Crystal record: Ni8As2P (C2/m)

The starting structure is a calculated one from the Alexandria database (agm003530429).

Our DFT code relaxed the cell in r2SCAN, with our DFT code's soft PAW datasets, plane waves to 500 eV, Gaussian smearing of 0.1 eV. That geometry also served for the hybrid HSE06 (our DFT code). A copy was also relaxed with PBEsol (our DFT code) and the machine-learned potential MACE-MPA-0.

Computing times, on virtual CPUs of a shared AMD EPYC server
Method | k-points | One run
r2SCAN (our DFT code) | 9×6×9 | 2.4 min on 1 CPU
r2SCAN (VASP) | 9×6×9 | not given
PBEsol (our DFT code) | 9×6×9 | 1.7 min on 1 CPU
r2SCAN+rVV10 (our DFT code) | 9×6×9 | 82 s on 1 CPU
HSE06 (our DFT code) | 9×6×9 | 63 s on 12 CPUs
HISS (our DFT code) | 9×6×9 | 62 s on 12 CPUs
MACE-MPA-0 | n/a | under 1 s on 1 CPU
PBEsol+DMFT (w2dynamics) | 10×6×10 | not given
One run is the wall time to compute the 11-atom cell from scratch, at fixed geometry with those k-points, plus any analysis of its bands, orbitals and charges, which differs between methods. DMFT's k-points and times are for primitive cells, which can have fewer atoms, and one run covers its bands and all the iterations of its loop.

The properties listed below are for a state with no moment on Ni. The formation energy's elemental references include orthorhombic P. HSE06 tends to make a metal's bands too wide and its moments too large, so a GGA is often nearer to measurement. The density of states is a broadened average over interpolated bands, and can be 20% or more from the value at the Fermi level itself.

The crystal is monoclinic (C2/m). Its primitive cell in POSCAR format:
Ni8As2P
1.0
-3.7543 0 0
0 -2.3394 5.2176
1.8772 6.3843 -0.0037
P Ni As
1 8 2
Direct
0 0 0
0.0857 0.4308 0.1715
0.9143 0.5692 0.8285
0.1659 0.9388 0.3317
0.8341 0.0612 0.6683
0.3086 0.7143 0.6172
0.6914 0.2857 0.3828
0.4718 0.1816 0.9436
0.5282 0.8184 0.0564
0.3254 0.3263 0.6508
0.6746 0.6737 0.3492

Property | r2SCAN | HSE06 | PBEsol | MACE-MPA-0
Formation energy (eV/atom) | −0.267 | n/a | −0.336 | −0.275
Volume per atom (Å³) | 11.37 | n/a | 11.23 | 11.71
Bulk modulus (GPa) | n/a | n/a | 203 | 180
Density of states within 0.4 eV of E_F (states/eV per atom) | 0.54 | 0.31 | 0.57 | n/a
Shear modulus (GPa) | n/a | n/a | 51 | 43
Debye temperature from elasticity (K) | n/a | n/a | 364 | 335
Highest phonon at Γ (cm⁻¹) | n/a | n/a | 401 | 372

It has no band gap in r2SCAN, and the states at the Fermi level are mainly Ni d. It has none in HSE06 or HISS either. Dynamical mean-field theory (PBEsol+DMFT in w2dynamics; U = 8.5 eV and J = 0.93 eV on Ni d; a static U of 2 eV on As p and 2 eV on P p) describes the paramagnet at 600 K. Such results depend on U and J, and some true Mott insulators stay metals. The paramagnet is a Fermi liquid. It has a mass enhancement of 1.4 and no large unscreened d moment.

At 0 K, PBEsol finds no imaginary vibration at the zone centre.